Relaxed structures: WPO5

In WPO5, every O atom was replaced by S or Se. Each began in the structure of WPO5, and the atoms and the lattice relaxed within its symmetry.

WPO5 (C2/c), relaxed in PBEsol:
{"group": "C2/c", "cell": {"a": 7.144, "b": 7.864, "c": 7.289, "beta": 117.58}, "sites": [["O", "4e", 0, 0.0607, 0.25], ["O", "8f", 0.0416, 0.2372, 0.5987], ["O", "8f", 0.1903, 0.4651, 0.8736], ["P", "4e", 0, 0.3503, 0.75], ["W", "4a", 0, 0, 0]]}

WPO5 (C2/c), relaxed in HSE06:
{"group": "C2/c", "cell": {"a": 7.019, "b": 7.942, "c": 7.254, "beta": 116.98}, "sites": [["O", "4e", 0, 0.0592, 0.25], ["O", "8f", 0.0548, 0.2329, 0.6063], ["O", "8f", 0.1892, 0.4552, 0.8824], ["P", "4e", 0, 0.3435, 0.75], ["W", "4a", 0, 0, 0]]}

WPS5 (C2/c), relaxed in PBEsol:
{"group": "C2/c", "cell": {"a": 7.317, "b": 10.315, "c": 8.471, "beta": 114.27}, "sites": [["P", "4e", 0, 0.4566, 0.75], ["S", "4e", 0, 0.1724, 0.25], ["S", "8f", 0.0272, 0.331, 0.9526], ["S", "8f", 0.2303, 0.0563, 0.6526], ["W", "4d", 0.25, 0.25, 0.5]]}

WPS5 (C2/c), relaxed in HSE06:
{"group": "C2/c", "cell": {"a": 7.584, "b": 10.242, "c": 8.621, "beta": 115.78}, "sites": [["P", "4e", 0, 0.4492, 0.75], ["S", "4e", 0, 0.1773, 0.25], ["S", "8f", 0.0176, 0.3245, 0.9477], ["S", "8f", 0.2387, 0.0481, 0.6452], ["W", "4d", 0.25, 0.25, 0.5]]}

WPSe5 (C2/c), relaxed in PBEsol:
{"group": "C2/c", "cell": {"a": 7.394, "b": 11.084, "c": 8.847, "beta": 112.75}, "sites": [["P", "4e", 0, 0.4644, 0.75], ["Se", "4e", 0, 0.1682, 0.25], ["Se", "8f", 0.04, 0.3355, 0.9608], ["Se", "8f", 0.2138, 0.0671, 0.6573], ["W", "4d", 0.25, 0.25, 0.5]]}

WPSe5 (C2/c), relaxed in HSE06:
{"group": "C2/c", "cell": {"a": 7.889, "b": 10.92, "c": 9.008, "beta": 114.92}, "sites": [["P", "4e", 0, 0.4546, 0.75], ["Se", "4e", 0, 0.1725, 0.25], ["Se", "8f", 0.0242, 0.3259, 0.9553], ["Se", "8f", 0.2298, 0.0567, 0.6494], ["W", "4d", 0.25, 0.25, 0.5]]}
